Orthorhombic Ti4Hf2Ir4Co2Al3Ga from first principles

This crystal was built from Ti2MnIr2CoAl2 (P-4m2) by replacing Mn by Hf, then replacing 25% of the Al by Ga in an ordered pattern.

Method
Structure relaxed by r2SCAN in our DFT code. Relaxed separately: the hybrid HSE06 (our DFT code) and PBEsol (our DFT code).

Computing times, on virtual CPUs of a shared AMD EPYC server
Method | k-points | One run
r2SCAN (our DFT code) | 6×6×6 | 2.2 min on 2 CPUs
r2SCAN (VASP) | 6×6×6 | not given
PBEsol (our DFT code) | 6×6×6 | 2.5 min on 1 CPU
OFR2 (VASP) | 6×6×6 | not given
r2SCAN (our DFT code, second run) | 6×6×6 | 1.7 min on 2 CPUs
HSE06 (our DFT code) | 6×6×6 | 2 min on 12 CPUs
One run is the wall time to compute the 16-atom cell from scratch, at fixed geometry with those k-points, plus any analysis of its bands, orbitals and charges, which differs between methods.

The properties listed below are for a state with no moment on Co. HSE06 tends to make a metal's bands too wide and its moments too large, so a GGA is often nearer to measurement. The density of states is a broadened average over interpolated bands, and can be 20% or more from the value at the Fermi level itself.

Structure
The crystal is orthorhombic (Fmm2). Its primitive cell in POSCAR format:
Ti4Hf2Ir4Co2Al3Ga
1.0
-4.0838 4.0856 0
-4.0838 -4.0856 0
4.0838 0 7.1035
Ga Al Ti Hf Co Ir
1 3 4 2 2 4
Direct
0.6134 0.1134 0.7267
0.1135 0.6135 0.727
0.8877 0.8877 0.2753
0.3877 0.3877 0.2753
0.3867 0.8867 0.2733
0.8919 0.3919 0.2838
0.1101 0.1101 0.7202
0.6101 0.6101 0.7202
0.9936 0.0056 0.9992
0.5056 0.4936 0.9992
0.249 0.749 0.4993
0.7503 0.2503 0.4993
0.0051 0.5051 0.0025
0.4974 0.9974 0.0025
0.2488 0.2493 0.4981
0.7493 0.7488 0.4981

Stability
At 0 K, the machine-learned potential PET-OMat-S finds no imaginary vibration in a supercell of 64 atoms.

Properties
Property | r2SCAN | HSE06 | PBEsol
Formation energy (eV/atom) | −0.673 | −0.693 | −0.643
Volume per atom (Å³) | 14.81 | 14.75 | 14.62
Density of states within 0.4 eV of E_F (states/eV per atom) | 0.66 | 0.36 | 0.75

It has no band gap in r2SCAN. It has none in HSE06 either.